Relaxed structures: Fe2PtPd

In Fe2PtPd, every Pd atom was replaced by Co or Ni. Each began in the structure of Fe2PtPd, and the atoms and the lattice relaxed within its symmetry.

Fe2PtCo (Pmmm), held on the lattice of Fe2PtPd, spin-polarized, relaxed in PBEsol (VASP):
{"group": "Pmmm", "cell": {"a": 2.675, "b": 3.714, "c": 5.353}, "sites": [["Co", "1h", 0.5, 0.5, 0.5], ["Fe", "2q", 0, 0, 0.2645], ["Pt", "1f", 0.5, 0.5, 0]]}
